NaYCrO4 (Pbcm)

The starting structure is that of NaYTiO4 (Pbcm), with Ti replaced by Cr.

Method
VASP relaxed the atoms and the lattice in PBE+U, with PBE PAW potentials (O, Na_pv, Cr_pv, Y_sv), a 520 eV cutoff, Gaussian smearing of 0.05 eV, U = 3.7 eV on Cr d and 2×4×4 k-points along the computed cell's own vectors. r2SCAN was run once at that geometry, with no U, from the same starting spins. Its potential for Cr has the 3p shell in the core. The spins are collinear and spin–orbit coupling is left out, so no moment has an orbital part. An atom's moment is the part within a sphere round it, so the atoms' moments needn't add up to the cell's. In a test, such moments on V to Ni lay typically 0.2 to 0.4 μB from measured ordered moments. In a test, a search of spin orders like the one below ended with antiparallel spins for three in four known antiferromagnets, and with parallel ones for seven in eight ferromagnets.

Computing times, on virtual CPUs of a shared server
Method | k-points | Work | Runs | Total CPU time
PBE+U (VASP) | 2×4×4 | 1 cell of 28 atoms, relaxed | 5 | 3.7 h
r2SCAN (VASP) | 2×4×4 | 1 cell of 28 atoms, fixed geometry | 1 | 2 h
A total includes any relaxation, mostly from another method's geometry, and further runs for band edges, spin states, other properties or references, whose cells and meshes can differ.

A machine-learned potential finds that the relaxed structure, once disturbed, distorts and gains about 6 meV per atom or more. The PBE+U formation energy is against the pure elements, each relaxed by the same method but with no U on Cr. It includes the fitted corrections of Wang et al. (2021) that the Materials Project uses: −0.687 eV for each O and −1.999 eV for each Cr. In a test on known compounds, such values lay typically 0.05 eV per atom from measured enthalpies, and over 0.18 in one case of ten. It doesn't show whether the crystal is stable against other compounds.

Results
Property | Method and value
Net spin moment of the 28-atom cell | PBE+U gives 8.00 μB, r2SCAN gives 8.00 μB
Formation energy | PBE+U gives −2.707 eV/atom
Volume | PBE+U gives 12.35 Å³ per atom

In PBE+U the state given has parallel spins, and a gap at the computed k-points. Its spins started with sizes of 4 μB on Cr. The crystal was first relaxed from a start with parallel spins, and two other patterns of signs were then tried at that geometry. The first state is the one given. The nearest other had antiparallel spins that cancel, and lay within 1 meV per atom of Cr of it, above or below. So small a difference leaves the true order open. The relaxation kept the symmetry of the atoms and their starting spins. Any distortions of under 0.02 Å were then averaged out.

Structure
The crystal is orthorhombic, Pbcm (No. 57), with a = 12.001 Å, b = 5.454 Å, c = 5.281 Å. These and the sites are of the conventional cell, and the computed one has 28 atoms.

Element | Site | Position | Spin moment in PBE+U (μB) | Spin moment in r2SCAN (μB)
O | 4d | 0.4010, 0.0494, 1/4 | −0.09 | −0.14
O | 4d | 0.0687, 0.9356, 1/4 | −0.01 | −0.01
O | 4c | 0.2452, 3/4, 0 | 0.00 | 0.01
O | 4c | 0.2116, 1/4, 0 | −0.02 | −0.01
Na | 4d | 0.5930, 0.0022, 1/4 | 0.00 | 0.00
Cr | 4d | 0.2578, 0.0080, 1/4 | 2.09 | 2.09
Y | 4d | 0.1098, 0.5270, 1/4 | 0.01 | 0.01